LiV8Ag3 (P4/mmm)

The starting structure is that of Zr8Pd3Ag (P4/mmm), with Zr replaced by V, Ag replaced by Li, and Pd replaced by Ag.

VASP relaxed the atoms and the lattice in PBE, with PBE PAW potentials (Li_sv, V_pv, Ag), a 520 eV cutoff, Gaussian smearing of 0.1 eV and 9×9×2 k-points along the computed cell's own vectors. The spins are collinear and spin–orbit coupling is left out, so no moment has an orbital part. An atom's moment is the part within a sphere round it, so the atoms' moments needn't add up to the cell's.

Computing times, on virtual CPUs of a shared Intel Xeon server
Method | k-points | Work | Runs | Total CPU time
PBE (VASP) | 9×9×2 | 1 cell of 12 atoms, relaxed | 6 | 6.3 h
A total includes any relaxation, mostly from another method's geometry, and further runs for band edges, spin states, other properties or references, whose cells and meshes can differ.

The PBE formation energy is against the pure elements, each relaxed by the same method, and has no fitted corrections. In a test on known compounds, such values lay typically 0.05 eV per atom from measured enthalpies, and over 0.18 in one case of ten.

Net spin moment of the 12-atom cell: PBE gives 0.00 μB
Formation energy: PBE gives 0.378 eV/atom
Volume: PBE gives 15.06 Å³ per atom

In PBE the state given has no atom with a moment of 0.1 μB or more, and no gap or one of under 0.1 eV. Its spins started with sizes of 2.5 μB on V. The crystal was first relaxed from a start with parallel spins, and two other patterns of signs were then tried at that geometry. Both ended with much the same moments as the first. An order that wasn't tried may lie lower. The relaxation kept the symmetry of the atoms and their starting spins. Any distortions of under 0.02 Å were then averaged out.

As the formation energy is positive, the crystal is unstable against its elements in this method.

The crystal is tetragonal (P4/mmm). Its 12-atom cell in POSCAR format:
LiV8Ag3
1.0
3.0786 0 0
0 3.0786 0
0 0 19.0628
Li V Ag
1 8 3
Direct
0 0 0
0.5 0.5 0.0878
0 0 0.3425
0.5 0.5 0.5964
0 0 0.8511
0 0 0.1489
0.5 0.5 0.4036
0 0 0.6575
0.5 0.5 0.9122
0.5 0.5 0.246
0 0 0.5
0.5 0.5 0.754

Spin moments in μB, in the same order of atoms:
PBE: 0.00 0.00 0.00 0.00 0.00 0.00 0.00 0.00 0.00 0.00 0.00 0.00